Relaxed structures: HfVO4

Biaxial strain was applied to HfVO4 in the (001) plane. Positive strain is tensile. Indices refer to the conventional cell of the ordered crystal (C2/m). The atoms and the rest of the lattice relaxed, so that the only stress is the imposed one.

HfVO4 (C2/m), spin-polarized, relaxed in HSE06 (VASP):
{"group": "C2/m", "cell": {"a": 12.651, "b": 3.854, "c": 6.618, "beta": 107.06}, "sites": [["Hf", "4i", 0.1047, 0, 0.2081], ["O", "4i", 0.0607, 0, 0.8788], ["O", "4i", 0.1305, 0, 0.535], ["O", "4i", 0.1522, 0.5, 0.23], ["O", "4i", 0.2355, 0.5, 0.8584], ["V", "4i", 0.196, 0, 0.7923]]}

HfVO4 (C2/m), spin-polarized, relaxed in PBEsol (VASP):
{"group": "C2/m", "cell": {"a": 12.634, "b": 3.841, "c": 6.627, "beta": 107.36}, "sites": [["Hf", "4i", 0.1058, 0, 0.2096], ["O", "4i", 0.0604, 0, 0.8776], ["O", "4i", 0.1305, 0, 0.5322], ["O", "4i", 0.1529, 0.5, 0.2278], ["O", "4i", 0.2342, 0.5, 0.8581], ["V", "4i", 0.1944, 0, 0.7946]]}

HfVO4 (C2/m), +0.8% biaxial strain in the (001) plane, spin-polarized, relaxed in HSE06 (VASP):
{"group": "C2/m", "cell": {"a": 12.753, "b": 3.884, "c": 6.592, "beta": 107.2}, "sites": [["Hf", "4i", 0.1046, 0, 0.2066], ["O", "4i", 0.0601, 0, 0.8765], ["O", "4i", 0.1328, 0, 0.5356], ["O", "4i", 0.1513, 0.5, 0.2261], ["O", "4i", 0.2366, 0.5, 0.8593], ["V", "4i", 0.1976, 0, 0.7945]]}

HfVO4 (C2/m), +0.8% biaxial strain in the (001) plane, spin-polarized, relaxed in PBEsol (VASP):
{"group": "C2/m", "cell": {"a": 12.735, "b": 3.872, "c": 6.6, "beta": 107.46}, "sites": [["Hf", "4i", 0.1056, 0, 0.2078], ["O", "4i", 0.0599, 0, 0.8751], ["O", "4i", 0.1329, 0, 0.5329], ["O", "4i", 0.1519, 0.5, 0.224], ["O", "4i", 0.2352, 0.5, 0.8589], ["V", "4i", 0.196, 0, 0.7966]]}

HfVO4 (C2/m), +0.8% biaxial strain in the (001) plane, spin-polarized, relaxed in r2SCAN (VASP):
{"group": "C2/m", "cell": {"a": 12.772, "b": 3.887, "c": 6.611, "beta": 107.36}, "sites": [["Hf", "4i", 0.1047, 0, 0.2076], ["O", "4i", 0.0599, 0, 0.8759], ["O", "4i", 0.1323, 0, 0.5334], ["O", "4i", 0.1511, 0.5, 0.225], ["O", "4i", 0.2363, 0.5, 0.8597], ["V", "4i", 0.1969, 0, 0.7958]]}

HfVO4 (C2/m), +1.6% biaxial strain in the (001) plane, spin-polarized, relaxed in HSE06 (VASP):
{"group": "C2/m", "cell": {"a": 12.855, "b": 3.915, "c": 6.566, "beta": 107.28}, "sites": [["Hf", "4i", 0.1044, 0, 0.2051], ["O", "4i", 0.0596, 0, 0.8744], ["O", "4i", 0.1349, 0, 0.5363], ["O", "4i", 0.1505, 0.5, 0.2228], ["O", "4i", 0.2378, 0.5, 0.8599], ["V", "4i", 0.1992, 0, 0.7963]]}

HfVO4 (C2/m), +1.6% biaxial strain in the (001) plane, spin-polarized, relaxed in PBEsol (VASP):
{"group": "C2/m", "cell": {"a": 12.836, "b": 3.903, "c": 6.574, "beta": 107.53}, "sites": [["Hf", "4i", 0.1054, 0, 0.2059], ["O", "4i", 0.0594, 0, 0.8728], ["O", "4i", 0.135, 0, 0.5335], ["O", "4i", 0.151, 0.5, 0.2207], ["O", "4i", 0.2363, 0.5, 0.8594], ["V", "4i", 0.1976, 0, 0.7982]]}

HfVO4 (C2/m), +1.6% biaxial strain in the (001) plane, spin-polarized, relaxed in r2SCAN (VASP):
{"group": "C2/m", "cell": {"a": 12.874, "b": 3.917, "c": 6.583, "beta": 107.41}, "sites": [["Hf", "4i", 0.1044, 0, 0.206], ["O", "4i", 0.0595, 0, 0.8738], ["O", "4i", 0.1345, 0, 0.534], ["O", "4i", 0.1502, 0.5, 0.2217], ["O", "4i", 0.2375, 0.5, 0.8602], ["V", "4i", 0.1986, 0, 0.7976]]}

HfVO4 (C2/m), +2.4% biaxial strain in the (001) plane, spin-polarized, relaxed in HSE06 (VASP):
{"group": "C2/m", "cell": {"a": 12.956, "b": 3.946, "c": 6.541, "beta": 107.38}, "sites": [["Hf", "4i", 0.1042, 0, 0.2035], ["O", "4i", 0.059, 0, 0.8725], ["O", "4i", 0.1369, 0, 0.5368], ["O", "4i", 0.1499, 0.5, 0.22], ["O", "4i", 0.2389, 0.5, 0.8604], ["V", "4i", 0.2009, 0, 0.7979]]}

HfVO4 (C2/m), +2.4% biaxial strain in the (001) plane, spin-polarized, relaxed in PBEsol (VASP):
{"group": "C2/m", "cell": {"a": 12.937, "b": 3.934, "c": 6.549, "beta": 107.58}, "sites": [["Hf", "4i", 0.105, 0, 0.2041], ["O", "4i", 0.0589, 0, 0.8708], ["O", "4i", 0.137, 0, 0.5341], ["O", "4i", 0.1502, 0.5, 0.2179], ["O", "4i", 0.2376, 0.5, 0.8598], ["V", "4i", 0.1993, 0, 0.7997]]}

HfVO4 (C2/m), +2.4% biaxial strain in the (001) plane, spin-polarized, relaxed in r2SCAN (VASP):
{"group": "C2/m", "cell": {"a": 12.975, "b": 3.948, "c": 6.558, "beta": 107.49}, "sites": [["Hf", "4i", 0.1042, 0, 0.2043], ["O", "4i", 0.0589, 0, 0.8719], ["O", "4i", 0.1364, 0, 0.5345], ["O", "4i", 0.1495, 0.5, 0.219], ["O", "4i", 0.2386, 0.5, 0.8606], ["V", "4i", 0.2003, 0, 0.799]]}

HfVO4 (C2/m), +2.4% biaxial strain in the (001) plane, other dimensions held, spin-polarized, relaxed in HSE06 (VASP):
{"group": "C2/m", "cell": {"a": 12.956, "b": 3.946, "c": 6.633, "beta": 107.46}, "sites": [["Hf", "4i", 0.1048, 0, 0.2026], ["O", "4i", 0.0591, 0, 0.8747], ["O", "4i", 0.1373, 0, 0.5366], ["O", "4i", 0.1503, 0.5, 0.2202], ["O", "4i", 0.2385, 0.5, 0.8601], ["V", "4i", 0.1995, 0, 0.7953]]}

HfVO4 (C2/m), +2.4% biaxial strain in the (001) plane, other dimensions held, spin-polarized, relaxed in PBEsol (VASP):
{"group": "C2/m", "cell": {"a": 12.937, "b": 3.934, "c": 6.642, "beta": 107.75}, "sites": [["Hf", "4i", 0.1058, 0, 0.2036], ["O", "4i", 0.0589, 0, 0.8731], ["O", "4i", 0.1372, 0, 0.5337], ["O", "4i", 0.1508, 0.5, 0.2181], ["O", "4i", 0.2372, 0.5, 0.8599], ["V", "4i", 0.1978, 0, 0.7971]]}

HfVO4 (C2/m), +2.4% biaxial strain in the (001) plane, other dimensions held, spin-polarized, relaxed in r2SCAN (VASP):
{"group": "C2/m", "cell": {"a": 12.975, "b": 3.948, "c": 6.652, "beta": 107.65}, "sites": [["Hf", "4i", 0.1049, 0, 0.2036], ["O", "4i", 0.0589, 0, 0.874], ["O", "4i", 0.1368, 0, 0.5341], ["O", "4i", 0.15, 0.5, 0.2191], ["O", "4i", 0.2381, 0.5, 0.8606], ["V", "4i", 0.1988, 0, 0.7965]]}
